Cubic Nb4Ru8Li3In from first principles

This crystal was modelled from NbRh2Zn (Fm-3m) by replacing Rh by Ru, then replacing Zn by Li, then replacing 25% of the Li by In in an ordered pattern.

Method
The geometry is from r2SCAN (VASP, 520 eV cutoff) under symmetry constraints. Values from PBEsol (VASP), the machine-learned potential PET-MAD-S 1.6 and optPBE-vdW (VASP) follow a separate relaxation.

Computing times, on virtual CPUs of a shared Intel Xeon server
Method | k-points | One run
r2SCAN (VASP) | 5×5×5 | not given
r2SCAN (GPAW) | 5×5×5 | 15 min on 8 CPUs
PBEsol (VASP) | 5×5×5 | not given
optPBE-vdW (VASP) | 5×5×5 | not given
revTPSS (VASP) | 5×5×5 | not given
PET-MAD-S 1.6 | n/a | under 1 s on 1 CPU
One run is the wall time to compute the 16-atom cell from scratch, at fixed geometry with those k-points, plus any analysis of its bands, orbitals and charges, which differs between methods.

optPBE-vdW is a nonlocal van der Waals functional whose exchange was fitted to molecular dimers. The density of states is a broadened average over interpolated bands, and can be 20% or more from the value at the Fermi level itself.

Structure
data_Nb4Ru8Li3In
_symmetry_space_group_name_H-M 'Pm-3m'
_symmetry_Int_Tables_number 221
_cell_length_a 6.159
_cell_length_b 6.159
_cell_length_c 6.159
_cell_angle_alpha 90
_cell_angle_beta 90
_cell_angle_gamma 90
loop_
_atom_site_label
_atom_site_fract_x
_atom_site_fract_y
_atom_site_fract_z
In1 0.5 0.5 0.5
Li1 0 0 0.5
Nb1 0 0 0
Nb2 0 0.5 0.5
Ru1 0.2449 0.2449 0.2449

Stability
At 0 K, PET-MAD-S 1.6 finds no imaginary vibration at the zone centre. Its r2SCAN energy of mixing from NbRu2Li and NbRu2In in the Fm-3m structure is +31 meV/atom.

Properties
Method | Formation energy (eV/atom) | Volume per atom (Å³) | Bulk modulus (GPa) | Density of states within 0.4 eV of E_F (states/eV per atom)
r2SCAN | −0.165 | 14.61 | n/a | 0.78
PBEsol | −0.082 | 14.30 | n/a | 0.81
PET-MAD-S 1.6 | −0.252 | 14.63 | 184 | n/a
optPBE-vdW | −0.138 | 14.92 | n/a | 0.83

It has no band gap in r2SCAN, and the states at the Fermi level are mainly Ru d.